MnB2SnO6 (R-3)

The starting structure is Materials Project mp-22213.

Method
VASP relaxed the atoms and the lattice in PBE+U, with PBE PAW potentials (B, O, Mn_pv, Sn_d), a 520 eV cutoff, Gaussian smearing of 0.05 eV, U = 3.9 eV on Mn d and 5×4×3 k-points along the computed cell's own vectors. r2SCAN was run once at that geometry, with no U, from the same starting spins. The spins are collinear and spin–orbit coupling is left out, so no moment has an orbital part. An atom's moment is the part within a sphere round it, so the atoms' moments needn't add up to the cell's. In a test, such moments on V to Ni lay typically 0.2 to 0.4 μB from measured ordered moments. In a test, a search of spin orders like the one below ended with antiparallel spins for three in four known antiferromagnets, and with parallel ones for seven in eight ferromagnets.

Computing times, on virtual CPUs of a shared server
Method | k-points | Work | Runs | Total CPU time
PBE+U (VASP) | 5×4×3 | 1 cell of 20 atoms, relaxed | 7 | 2.1 h
r2SCAN (VASP) | 5×4×3 | 1 cell of 20 atoms, fixed geometry | 1 | 35 min
A total includes any relaxation, mostly from another method's geometry, and further runs for band edges, spin states, other properties or references, whose cells and meshes can differ.

The PBE+U formation energy is against the pure elements, each relaxed by the same method but with no U on Mn. It includes the fitted corrections of Wang et al. (2021) that the Materials Project uses: −0.687 eV for each O and −1.668 eV for each Mn. In a test on known compounds, such values lay typically 0.05 eV per atom from measured enthalpies, and over 0.18 in one case of ten. It doesn't show whether the crystal is stable against other compounds.

Structure
The crystal is trigonal (R-3). Its 20-atom cell in POSCAR format:
MnB2SnO6
1.0
2.4176 -4.1873 0
-2.4176 -1.3958 -5.1944
4.8351 2.7916 -5.1944
B O Mn Sn
4 12 2 2
Direct
0 0.511 0.7555
0 0.489 0.2445
0.5 0.011 0.2555
0.5 0.989 0.7445
0.3477 0.8679 0.3945
0.8656 0.6546 0.6078
0.2133 0.9977 0.7399
0.7867 0.0023 0.2601
0.6523 0.1321 0.6055
0.1344 0.3454 0.3922
0.8477 0.3679 0.8945
0.3656 0.1546 0.1078
0.7133 0.4977 0.2399
0.2867 0.5023 0.7601
0.1523 0.6321 0.1055
0.6344 0.8454 0.8922
0 0 0
0.5 0.5 0.5
0 0 0.5
0.5 0.5 0

Spin moments in μB, in the same order of atoms:
PBE+U: 0.00 0.00 0.00 0.00 −0.01 −0.01 0.01 0.01 −0.01 −0.01 0.01 0.01 −0.01 −0.01 0.01 0.01 4.66 −4.66 0.00 0.00
r2SCAN: 0.00 0.00 0.00 0.00 −0.02 −0.02 0.02 0.02 −0.02 −0.02 0.02 0.02 −0.02 −0.02 0.02 0.02 4.60 −4.60 0.00 0.00

Results
Property | Method and value
Net spin moment of the 20-atom cell | PBE+U gives 0.00 μB, r2SCAN gives 0.00 μB
Formation energy | PBE+U gives −2.497 eV/atom
Volume | PBE+U gives 10.52 Å³ per atom

In PBE+U the state given has antiparallel spins that cancel, and a gap at the computed k-points. Its spins started with sizes of 5 μB on Mn. The cell was doubled to hold this order. The crystal was first relaxed from a start with parallel spins, and two other patterns of signs were then tried at that geometry. The lower lay 2 meV per atom of Mn below the first state, so it was relaxed in its turn and is the one given. The first had parallel spins, with a net moment of 10.00 μB for this cell. So small a difference leaves the true order open. The relaxation kept the symmetry of the atoms and their starting spins. Any distortions of under 0.02 Å were then averaged out.

Experiment
The measured lattice constant a is 4.76801 Å at 300 K (Zhao et al., 2026; one of 2 reports), while PBE+U gives 4.835 Å. The measured lattice constant c is 15.3125 Å at 300 K (Zhao et al., 2026; one of 2 reports), while PBE+U gives 15.583 Å. The measured saturation moment per atom is 0.502 μB at 2 K (Zhao et al., 2026; it includes the orbital moment).